Relaxed structures: Ti4SnSiN2

In Ti4SnSiN2, one N atom in 8 was replaced by C, P or As. All runs used one cell of 32 atoms, in which the atoms and the lattice relaxed.

Ti4SnSiN2 (P-6m2), relaxed in r2SCAN:
{"group": "P-6m2", "cell": {"a": 3.049, "c": 13.197}, "sites": [["N", "2i", "2/3", "1/3", 0.2619], ["Si", "1d", "1/3", "2/3", 0.5], ["Sn", "1a", 0, 0, 0], ["Ti", "2g", 0, 0, 0.3501], ["Ti", "2h", "1/3", "2/3", 0.1759]]}

Ti4SnSiN2 (P-6m2), relaxed in r2SCAN+SOC:
{"group": "P-6m2", "cell": {"a": 3.05, "c": 13.186}, "sites": [["N", "2i", "2/3", "1/3", 0.2618], ["Si", "1d", "1/3", "2/3", 0.5], ["Sn", "1a", 0, 0, 0], ["Ti", "2g", 0, 0, 0.35], ["Ti", "2h", "1/3", "2/3", 0.1759]]}

Ti4SnSiN2 (P-6m2), relaxed in HSE06:
{"group": "P-6m2", "cell": {"a": 3.027, "c": 13.165}, "sites": [["N", "2i", "2/3", "1/3", 0.2619], ["Si", "1d", "1/3", "2/3", 0.5], ["Sn", "1a", 0, 0, 0], ["Ti", "2g", 0, 0, 0.3497], ["Ti", "2h", "1/3", "2/3", 0.1758]]}

Ti4SnSiN2 (P-6m2), relaxed in HISS:
{"group": "P-6m2", "cell": {"a": 3.018, "c": 13.077}, "sites": [["N", "2i", "2/3", "1/3", 0.2623], ["Si", "1d", "1/3", "2/3", 0.5], ["Sn", "1a", 0, 0, 0], ["Ti", "2g", 0, 0, 0.3506], ["Ti", "2h", "1/3", "2/3", 0.1759]]}

C substituting for N in Ti4SnSiN2 (P-6m2), 1 in 8, relaxed in r2SCAN:
{"group": "P3m1", "cell": {"a": 6.112, "c": 13.197}, "sites": [["C", "1a", 0, 0, 0.2613], ["N", "1a", 0, 0, 0.7382], ["N", "3d", 0.0002, 0.5001, 0.7385], ["N", "3d", 0.0003, 0.5001, 0.2616], ["Si", "1b", "1/3", "2/3", 0.5007], ["Si", "3d", 0.3362, 0.1681, 0.5004], ["Sn", "1c", "2/3", "1/3", 0.9991], ["Sn", "3d", 0.1667, 0.3334, 0.9998], ["Ti", "1b", "1/3", "2/3", 0.1757], ["Ti", "1b", "1/3", "2/3", 0.824], ["Ti", "1c", "2/3", "1/3", 0.3493], ["Ti", "1c", "2/3", "1/3", 0.6513], ["Ti", "3d", 0.1666, 0.3333, 0.6503], ["Ti", "3d", 0.1671, 0.3342, 0.3503], ["Ti", "3d", 0.333, 0.1665, 0.824], ["Ti", "3d", 0.3347, 0.1673, 0.1754]]}

C substituting for N in Ti4SnSiN2 (P-6m2), 1 in 8, relaxed in PBEsol:
{"group": "P3m1", "cell": {"a": 6.06, "c": 13.16}, "sites": [["C", "1a", 0, 0, 0.2608], ["N", "1a", 0, 0, 0.7387], ["N", "3d", 0.0002, 0.5001, 0.739], ["N", "3d", 0.0002, 0.5001, 0.2611], ["Si", "1b", "1/3", "2/3", 0.5008], ["Si", "3d", 0.3352, 0.1676, 0.5003], ["Sn", "1c", "2/3", "1/3", 0.9989], ["Sn", "3d", 0.1667, 0.3334, 0.9998], ["Ti", "1b", "1/3", "2/3", 0.1757], ["Ti", "1b", "1/3", "2/3", 0.824], ["Ti", "1c", "2/3", "1/3", 0.3481], ["Ti", "1c", "2/3", "1/3", 0.6524], ["Ti", "3d", 0.1667, 0.3333, 0.6518], ["Ti", "3d", 0.1673, 0.3345, 0.3492], ["Ti", "3d", 0.333, 0.1665, 0.824], ["Ti", "3d", 0.335, 0.1675, 0.1751]]}

C substituting for N in Ti4SnSiN2 (P-6m2), 1 in 8, relaxed in r2SCAN+SOC:
{"group": "P3m1", "cell": {"a": 6.114, "c": 13.19}, "sites": [["C", "1a", 0, 0, 0.2613], ["N", "1a", 0, 0, 0.7382], ["N", "3d", 0.0003, 0.5001, 0.7385], ["N", "3d", 0.0003, 0.5001, 0.2615], ["Si", "1b", "1/3", "2/3", 0.5007], ["Si", "3d", 0.3364, 0.1682, 0.5004], ["Sn", "1c", "2/3", "1/3", 0.999], ["Sn", "3d", 0.1667, 0.3334, 0.9998], ["Ti", "1b", "1/3", "2/3", 0.1757], ["Ti", "1b", "1/3", "2/3", 0.824], ["Ti", "1c", "2/3", "1/3", 0.3492], ["Ti", "1c", "2/3", "1/3", 0.6514], ["Ti", "3d", 0.1666, 0.3333, 0.6503], ["Ti", "3d", 0.1671, 0.3342, 0.3502], ["Ti", "3d", 0.333, 0.1665, 0.824], ["Ti", "3d", 0.3347, 0.1673, 0.1754]]}

C substituting for N in Ti4SnSiN2 (P-6m2), 1 in 8, relaxed in HSE06:
{"group": "P3m1", "cell": {"a": 6.069, "c": 13.166}, "sites": [["C", "1a", 0, 0, 0.2612], ["N", "1a", 0, 0, 0.7382], ["N", "3d", 0.0002, 0.5001, 0.7385], ["N", "3d", 0.0003, 0.5001, 0.2615], ["Si", "1b", "1/3", "2/3", 0.5006], ["Si", "3d", 0.3357, 0.1678, 0.5003], ["Sn", "1c", "2/3", "1/3", 0.9991], ["Sn", "3d", 0.1667, 0.3333, 0.9998], ["Ti", "1b", "1/3", "2/3", 0.1756], ["Ti", "1b", "1/3", "2/3", 0.8239], ["Ti", "1c", "2/3", "1/3", 0.3489], ["Ti", "1c", "2/3", "1/3", 0.6517], ["Ti", "3d", 0.1666, 0.3333, 0.6508], ["Ti", "3d", 0.167, 0.3341, 0.3498], ["Ti", "3d", 0.333, 0.1665, 0.824], ["Ti", "3d", 0.3344, 0.1672, 0.1754]]}

C substituting for N in Ti4SnSiN2 (P-6m2), 1 in 8, relaxed in HISS:
{"group": "P3m1", "cell": {"a": 6.049, "c": 13.088}, "sites": [["C", "1a", 0, 0, 0.2615], ["N", "1a", 0, 0, 0.738], ["N", "3d", 0.0002, 0.5001, 0.2618], ["N", "3d", 0.0002, 0.5001, 0.7382], ["Si", "1b", "1/3", "2/3", 0.5006], ["Si", "3d", 0.3358, 0.1679, 0.5004], ["Sn", "1c", "2/3", "1/3", 0.9992], ["Sn", "3d", 0.1667, 0.3333, 0.9998], ["Ti", "1b", "1/3", "2/3", 0.1754], ["Ti", "1b", "1/3", "2/3", 0.824], ["Ti", "1c", "2/3", "1/3", 0.3496], ["Ti", "1c", "2/3", "1/3", 0.6511], ["Ti", "3d", 0.1666, 0.3333, 0.6501], ["Ti", "3d", 0.1669, 0.3339, 0.3503], ["Ti", "3d", 0.333, 0.1665, 0.8242], ["Ti", "3d", 0.3341, 0.167, 0.1755]]}

P substituting for N in Ti4SnSiN2 (P-6m2), 1 in 8, relaxed in r2SCAN:
{"group": "P3m1", "cell": {"a": 6.228, "c": 13.129}, "sites": [["N", "1a", 0, 0, 0.7364], ["N", "3d", 0.0023, 0.5011, 0.7384], ["N", "3d", 0.0035, 0.5018, 0.2631], ["P", "1a", 0, 0, 0.26], ["Si", "1b", "1/3", "2/3", 0.5056], ["Si", "3d", 0.3506, 0.1753, 0.5026], ["Sn", "1c", "2/3", "1/3", 0.9911], ["Sn", "3d", 0.1669, 0.3339, 0.9983], ["Ti", "1b", "1/3", "2/3", 0.1776], ["Ti", "1b", "1/3", "2/3", 0.8217], ["Ti", "1c", "2/3", "1/3", 0.3489], ["Ti", "1c", "2/3", "1/3", 0.6553], ["Ti", "3d", 0.1666, 0.3332, 0.6502], ["Ti", "3d", 0.1767, 0.3533, 0.3582], ["Ti", "3d", 0.3309, 0.1654, 0.8202], ["Ti", "3d", 0.3632, 0.1816, 0.1703]]}

P substituting for N in Ti4SnSiN2 (P-6m2), 1 in 8, relaxed in PBEsol:
{"group": "P3m1", "cell": {"a": 6.177, "c": 13.071}, "sites": [["N", "1a", 0, 0, 0.7372], ["N", "3d", 0.0017, 0.5009, 0.7388], ["N", "3d", 0.0026, 0.5013, 0.2625], ["P", "1a", 0, 0, 0.2594], ["Si", "1b", "1/3", "2/3", 0.5059], ["Si", "3d", 0.3462, 0.1731, 0.5025], ["Sn", "1c", "2/3", "1/3", 0.9911], ["Sn", "3d", 0.1669, 0.3338, 0.9983], ["Ti", "1b", "1/3", "2/3", 0.1776], ["Ti", "1b", "1/3", "2/3", 0.8216], ["Ti", "1c", "2/3", "1/3", 0.3483], ["Ti", "1c", "2/3", "1/3", 0.6557], ["Ti", "3d", 0.1666, 0.3332, 0.6519], ["Ti", "3d", 0.177, 0.3539, 0.3567], ["Ti", "3d", 0.3312, 0.1656, 0.8203], ["Ti", "3d", 0.363, 0.1815, 0.17]]}

P substituting for N in Ti4SnSiN2 (P-6m2), 1 in 8, relaxed in r2SCAN+SOC:
{"group": "P3m1", "cell": {"a": 6.228, "c": 13.127}, "sites": [["N", "1a", 0, 0, 0.7365], ["N", "3d", 0.0023, 0.5012, 0.7385], ["N", "3d", 0.0035, 0.5017, 0.263], ["P", "1a", 0, 0, 0.2599], ["Si", "1b", "1/3", "2/3", 0.5056], ["Si", "3d", 0.351, 0.1755, 0.5026], ["Sn", "1c", "2/3", "1/3", 0.9911], ["Sn", "3d", 0.1669, 0.3339, 0.9983], ["Ti", "1b", "1/3", "2/3", 0.1775], ["Ti", "1b", "1/3", "2/3", 0.8217], ["Ti", "1c", "2/3", "1/3", 0.3487], ["Ti", "1c", "2/3", "1/3", 0.6555], ["Ti", "3d", 0.1666, 0.3332, 0.6502], ["Ti", "3d", 0.1767, 0.3534, 0.3581], ["Ti", "3d", 0.3309, 0.1654, 0.8203], ["Ti", "3d", 0.3632, 0.1816, 0.1702]]}

P substituting for N in Ti4SnSiN2 (P-6m2), 1 in 8, relaxed in HSE06:
{"group": "P3m1", "cell": {"a": 6.196, "c": 13.058}, "sites": [["N", "1a", 0, 0, 0.7365], ["N", "3d", 0.0021, 0.501, 0.7384], ["N", "3d", 0.0033, 0.5017, 0.2633], ["P", "1a", 0, 0, 0.2594], ["Si", "1b", "1/3", "2/3", 0.5056], ["Si", "3d", 0.3466, 0.1733, 0.5028], ["Sn", "1c", "2/3", "1/3", 0.9906], ["Sn", "3d", 0.1668, 0.3335, 0.9983], ["Ti", "1b", "1/3", "2/3", 0.1775], ["Ti", "1b", "1/3", "2/3", 0.8211], ["Ti", "1c", "2/3", "1/3", 0.3498], ["Ti", "1c", "2/3", "1/3", 0.6554], ["Ti", "3d", 0.1668, 0.3335, 0.6513], ["Ti", "3d", 0.1765, 0.353, 0.3578], ["Ti", "3d", 0.3309, 0.1654, 0.8191], ["Ti", "3d", 0.3642, 0.1821, 0.1704]]}

P substituting for N in Ti4SnSiN2 (P-6m2), 1 in 8, relaxed in HISS:
{"group": "P3m1", "cell": {"a": 6.164, "c": 13.022}, "sites": [["N", "1a", 0, 0, 0.7364], ["N", "3d", 0.0018, 0.5009, 0.7384], ["N", "3d", 0.0035, 0.5018, 0.2634], ["P", "1a", 0, 0, 0.2593], ["Si", "1b", "1/3", "2/3", 0.5053], ["Si", "3d", 0.3459, 0.1729, 0.5026], ["Sn", "1c", "2/3", "1/3", 0.9907], ["Sn", "3d", 0.1667, 0.3335, 0.9985], ["Ti", "1b", "1/3", "2/3", 0.1772], ["Ti", "1b", "1/3", "2/3", 0.8217], ["Ti", "1c", "2/3", "1/3", 0.3505], ["Ti", "1c", "2/3", "1/3", 0.6545], ["Ti", "3d", 0.1668, 0.3335, 0.6506], ["Ti", "3d", 0.1762, 0.3524, 0.3581], ["Ti", "3d", 0.3307, 0.1654, 0.8195], ["Ti", "3d", 0.3646, 0.1823, 0.1704]]}

As substituting for N in Ti4SnSiN2 (P-6m2), 1 in 8, relaxed in r2SCAN:
{"group": "P3m1", "cell": {"a": 6.26, "c": 13.141}, "sites": [["As", "1a", 0, 0, 0.2591], ["N", "1a", 0, 0, 0.736], ["N", "3d", 0.0029, 0.5015, 0.7385], ["N", "3d", 0.0039, 0.5019, 0.2634], ["Si", "1b", "1/3", "2/3", 0.5077], ["Si", "3d", 0.3544, 0.1772, 0.5033], ["Sn", "1c", "2/3", "1/3", 0.9882], ["Sn", "3d", 0.1671, 0.3342, 0.9978], ["Ti", "1b", "1/3", "2/3", 0.1785], ["Ti", "1b", "1/3", "2/3", 0.8211], ["Ti", "1c", "2/3", "1/3", 0.3485], ["Ti", "1c", "2/3", "1/3", 0.6565], ["Ti", "3d", 0.1666, 0.3333, 0.6507], ["Ti", "3d", 0.18, 0.36, 0.3607], ["Ti", "3d", 0.3305, 0.1652, 0.8191], ["Ti", "3d", 0.3729, 0.1864, 0.1678]]}

As substituting for N in Ti4SnSiN2 (P-6m2), 1 in 8, relaxed in PBEsol:
{"group": "P3m1", "cell": {"a": 6.209, "c": 13.077}, "sites": [["As", "1a", 0, 0, 0.2586], ["N", "1a", 0, 0, 0.7369], ["N", "3d", 0.0022, 0.5011, 0.7389], ["N", "3d", 0.0028, 0.5014, 0.2628], ["Si", "1b", "1/3", "2/3", 0.5081], ["Si", "3d", 0.3491, 0.1745, 0.5033], ["Sn", "1c", "2/3", "1/3", 0.9883], ["Sn", "3d", 0.167, 0.334, 0.9978], ["Ti", "1b", "1/3", "2/3", 0.1782], ["Ti", "1b", "1/3", "2/3", 0.8209], ["Ti", "1c", "2/3", "1/3", 0.3482], ["Ti", "1c", "2/3", "1/3", 0.6568], ["Ti", "3d", 0.1666, 0.3332, 0.6524], ["Ti", "3d", 0.1803, 0.3606, 0.3592], ["Ti", "3d", 0.3309, 0.1654, 0.8193], ["Ti", "3d", 0.3723, 0.1861, 0.1677]]}

As substituting for N in Ti4SnSiN2 (P-6m2), 1 in 8, relaxed in r2SCAN+SOC:
{"group": "P3m1", "cell": {"a": 6.26, "c": 13.137}, "sites": [["As", "1a", 0, 0, 0.2591], ["N", "1a", 0, 0, 0.7361], ["N", "3d", 0.003, 0.5015, 0.7386], ["N", "3d", 0.0039, 0.5019, 0.2633], ["Si", "1b", "1/3", "2/3", 0.5078], ["Si", "3d", 0.355, 0.1775, 0.5033], ["Sn", "1c", "2/3", "1/3", 0.9882], ["Sn", "3d", 0.1671, 0.3342, 0.9978], ["Ti", "1b", "1/3", "2/3", 0.1784], ["Ti", "1b", "1/3", "2/3", 0.8211], ["Ti", "1c", "2/3", "1/3", 0.3483], ["Ti", "1c", "2/3", "1/3", 0.6568], ["Ti", "3d", 0.1666, 0.3333, 0.6508], ["Ti", "3d", 0.1801, 0.3602, 0.3606], ["Ti", "3d", 0.3304, 0.1652, 0.8192], ["Ti", "3d", 0.3728, 0.1864, 0.1678]]}

As substituting for N in Ti4SnSiN2 (P-6m2), 1 in 8, relaxed in HSE06:
{"group": "P3m1", "cell": {"a": 6.23, "c": 13.067}, "sites": [["As", "1a", 0, 0, 0.2585], ["N", "1a", 0, 0, 0.7362], ["N", "3d", 0.0029, 0.5014, 0.7387], ["N", "3d", 0.0038, 0.5019, 0.2635], ["Si", "1b", "1/3", "2/3", 0.5078], ["Si", "3d", 0.3502, 0.1751, 0.5036], ["Sn", "1c", "2/3", "1/3", 0.9877], ["Sn", "3d", 0.1669, 0.3338, 0.9977], ["Ti", "1b", "1/3", "2/3", 0.1782], ["Ti", "1b", "1/3", "2/3", 0.8203], ["Ti", "1c", "2/3", "1/3", 0.3494], ["Ti", "1c", "2/3", "1/3", 0.6571], ["Ti", "3d", 0.1668, 0.3336, 0.6522], ["Ti", "3d", 0.1799, 0.3598, 0.3601], ["Ti", "3d", 0.3305, 0.1653, 0.8178], ["Ti", "3d", 0.3739, 0.187, 0.168]]}

As substituting for N in Ti4SnSiN2 (P-6m2), 1 in 8, relaxed in HISS:
{"group": "P3m1", "cell": {"a": 6.2, "c": 13.028}, "sites": [["As", "1a", 0, 0, 0.2584], ["N", "1a", 0, 0, 0.7362], ["N", "3d", 0.0029, 0.5015, 0.7387], ["N", "3d", 0.0041, 0.502, 0.2637], ["Si", "1b", "1/3", "2/3", 0.5075], ["Si", "3d", 0.3498, 0.1749, 0.5034], ["Sn", "1c", "2/3", "1/3", 0.9876], ["Sn", "3d", 0.1669, 0.3337, 0.9978], ["Ti", "1b", "1/3", "2/3", 0.178], ["Ti", "1b", "1/3", "2/3", 0.8208], ["Ti", "1c", "2/3", "1/3", 0.35], ["Ti", "1c", "2/3", "1/3", 0.6564], ["Ti", "3d", 0.1667, 0.3335, 0.6517], ["Ti", "3d", 0.1795, 0.359, 0.3605], ["Ti", "3d", 0.3303, 0.1652, 0.8181], ["Ti", "3d", 0.3745, 0.1872, 0.1679]]}
